Crystal record: In3P2Sb (Pmm2)

In3P2Sb was built from In3P2As (Pmm2; itself made from InP by substitution) by replacing As by Sb.

Method
VASP relaxed the cell in r2SCAN, with PBE PAW potentials (P, In_d, Sb), a 450 eV cutoff, Gaussian smearing of 0.02 eV. That geometry also served for the hybrid HSE06 (VASP). A copy was also relaxed with PBEsol (VASP) and the machine-learned potential PET-OMat-S.

Computing times, on virtual CPUs of a shared Intel Xeon server
Method | k-points | One run
r2SCAN (VASP) | 6×2×4 | not given
r2SCAN (GPAW) | 6×2×4 | 4.7 min on 8 CPUs
PBEsol (VASP) | 6×2×4 | not given
r2SCAN+D4 (VASP) | 6×2×4 | not given
HSE06 (VASP) | 3×1×2 | not given
PET-OMat-S | n/a | under 1 s on 1 CPU
One run is the wall time to compute the 12-atom cell from scratch, at fixed geometry with those k-points, plus any analysis of its bands, orbitals and charges, which differs between methods.

Spin-orbit coupling is left out of the properties listed below, though the crystal holds Sb. The formation energy's elemental references include orthorhombic P.

Structure
The crystal is orthorhombic (Pmm2). Its primitive cell in POSCAR format:
In3P2Sb
1.0
4.3259 0 0
0 13.0042 0
0 0 6.1088
P Sb In
4 2 6
Direct
0 0 0.7465
0 0.6574 0.7524
0.5 0.5 0.2516
0 0.3426 0.7524
0.5 0.1735 0.25
0.5 0.8265 0.25
0 0.1701 0.9665
0.5 0 0.5159
0 0.8299 0.9665
0.5 0.6519 0.5166
0 0.5 0.0151
0.5 0.3481 0.5166

Properties
Method | Band gap (eV) | Formation energy (eV/atom) | Volume per atom (Å³) | Bulk modulus (GPa)
r2SCAN | 0.15 | −0.284 | 28.64 | n/a
HSE06 | 0.53 | n/a | n/a | n/a
PBEsol | 0.00 | −0.120 | 28.24 | n/a
PET-OMat-S | n/a | −0.154 | 29.57 | 48

The r2SCAN gap is so narrow that the bands may be crossed or inverted.

Stability
At 0 K, PET-OMat-S finds no imaginary vibration in a supercell of 48 atoms.